Relaxed structures: Ni5Cu4Sn2Sb

In Ni5Cu4Sn2Sb, every Sn atom was replaced by Ge, In or Bi. Each began in the structure of Ni5Cu4Sn2Sb, and the atoms and the lattice relaxed within its symmetry.

Ni5Cu4Sn2Sb (P3m1), unstable to distortion according to a learned potential, relaxed in PBEsol (VASP):
{"group": "P3m1", "cell": {"a": 4.206, "c": 10.298}, "sites": [["Cu", "1a", 0, 0, 0.0949], ["Cu", "1b", "1/3", "2/3", 0.243], ["Cu", "1c", "2/3", "1/3", 0.4128], ["Cu", "1c", "2/3", "1/3", 0.9108], ["Ni", "1a", 0, 0, 0.5957], ["Ni", "1a", 0, 0, 0.8427], ["Ni", "1b", "1/3", "2/3", 0.4964], ["Ni", "1b", "1/3", "2/3", 0.7442], ["Ni", "1c", "2/3", "1/3", 0.1546], ["Sb", "1a", 0, 0, 0.348], ["Sn", "1b", "1/3", "2/3", 0.9923], ["Sn", "1c", "2/3", "1/3", 0.6646]]}

Ni5Cu4In2Sb (P3m1), unstable to distortion according to a learned potential, relaxed in PBEsol (VASP):
{"group": "P3m1", "cell": {"a": 4.198, "c": 10.284}, "sites": [["Cu", "1a", 0, 0, 0.0861], ["Cu", "1b", "1/3", "2/3", 0.2456], ["Cu", "1c", "2/3", "1/3", 0.4212], ["Cu", "1c", "2/3", "1/3", 0.916], ["In", "1b", "1/3", "2/3", 0.9933], ["In", "1c", "2/3", "1/3", 0.6693], ["Ni", "1a", 0, 0, 0.5839], ["Ni", "1a", 0, 0, 0.8327], ["Ni", "1b", "1/3", "2/3", 0.5019], ["Ni", "1b", "1/3", "2/3", 0.7457], ["Ni", "1c", "2/3", "1/3", 0.1651], ["Sb", "1a", 0, 0, 0.3392]]}

Ni5Cu4Bi2Sb (P3m1), held on the lattice of Ni5Cu4Sn2Sb, relaxed in r2SCAN (VASP):
{"group": "P3m1", "cell": {"a": 4.223, "c": 10.344}, "sites": [["Bi", "1b", "1/3", "2/3", 0.9932], ["Bi", "1c", "2/3", "1/3", 0.6643], ["Cu", "1a", 0, 0, 0.1006], ["Cu", "1b", "1/3", "2/3", 0.2479], ["Cu", "1c", "2/3", "1/3", 0.4101], ["Cu", "1c", "2/3", "1/3", 0.9155], ["Ni", "1a", 0, 0, 0.5845], ["Ni", "1a", 0, 0, 0.8378], ["Ni", "1b", "1/3", "2/3", 0.4893], ["Ni", "1b", "1/3", "2/3", 0.7414], ["Ni", "1c", "2/3", "1/3", 0.1706], ["Sb", "1a", 0, 0, 0.3447]]}

Ni5Cu4Bi2Sb (P3m1), held on the lattice of Ni5Cu4Sn2Sb, relaxed in PBEsol (VASP):
{"group": "P3m1", "cell": {"a": 4.206, "c": 10.298}, "sites": [["Bi", "1b", "1/3", "2/3", 0.9934], ["Bi", "1c", "2/3", "1/3", 0.6639], ["Cu", "1a", 0, 0, 0.1006], ["Cu", "1b", "1/3", "2/3", 0.2477], ["Cu", "1c", "2/3", "1/3", 0.4096], ["Cu", "1c", "2/3", "1/3", 0.9148], ["Ni", "1a", 0, 0, 0.5861], ["Ni", "1a", 0, 0, 0.8386], ["Ni", "1b", "1/3", "2/3", 0.4896], ["Ni", "1b", "1/3", "2/3", 0.7414], ["Ni", "1c", "2/3", "1/3", 0.169], ["Sb", "1a", 0, 0, 0.3453]]}
